Relaxed structures: Cu2ScGaO4

In Cu2ScGaO4, one Sc atom in 4 was replaced by Cd, Sn or Hg. All runs used one cell of 32 atoms, in which the atoms and the lattice relaxed.

Cd substituting for Sc in Cu2ScGaO4 (P-3m1), 1 in 4, relaxed in PBE (VASP):
{"group": "P-3m1", "cell": {"a": 6.31, "c": 11.595}, "sites": [["Cd", "1b", 0, 0, 0.5], ["Cu", "2d", "1/3", "2/3", 0.7532], ["Cu", "6i", 0.1777, 0.3554, 0.2445], ["Ga", "1a", 0, 0, 0], ["Ga", "3e", 0, 0.5, 0], ["O", "2d", "1/3", "2/3", 0.5944], ["O", "2d", "1/3", "2/3", 0.9146], ["O", "6i", 0.1671, 0.3343, 0.0837], ["O", "6i", 0.1783, 0.3567, 0.4013], ["Sc", "3f", 0, 0.5, 0.5]]}

Sn substituting for Sc in Cu2ScGaO4 (P-3m1), 1 in 4, relaxed in PBE (VASP):
{"group": "P-3m1", "cell": {"a": 6.33, "c": 11.594}, "sites": [["Cu", "2d", "1/3", "2/3", 0.7528], ["Cu", "6i", 0.1725, 0.345, 0.2446], ["Ga", "1a", 0, 0, 0], ["Ga", "3e", 0, 0.5, 0], ["O", "2d", "1/3", "2/3", 0.5915], ["O", "2d", "1/3", "2/3", 0.9142], ["O", "6i", 0.1672, 0.3344, 0.084], ["O", "6i", 0.1693, 0.3387, 0.4058], ["Sc", "3f", 0, 0.5, 0.5], ["Sn", "1b", 0, 0, 0.5]]}

Hg substituting for Sc in Cu2ScGaO4 (P-3m1), 1 in 4, spin-polarized, relaxed in PBE (VASP):
{"group": "P-3m1", "cell": {"a": 6.323, "c": 11.641}, "sites": [["Cu", "2d", "1/3", "2/3", 0.7531], ["Cu", "6i", 0.18, 0.36, 0.243], ["Ga", "1a", 0, 0, 0], ["Ga", "3e", 0, 0.5, 0], ["Hg", "1b", 0, 0, 0.5], ["O", "2d", "1/3", "2/3", 0.5939], ["O", "2d", "1/3", "2/3", 0.9144], ["O", "6i", 0.1672, 0.3345, 0.083], ["O", "6i", 0.1821, 0.3642, 0.3992], ["Sc", "3f", 0, 0.5, 0.5]]}
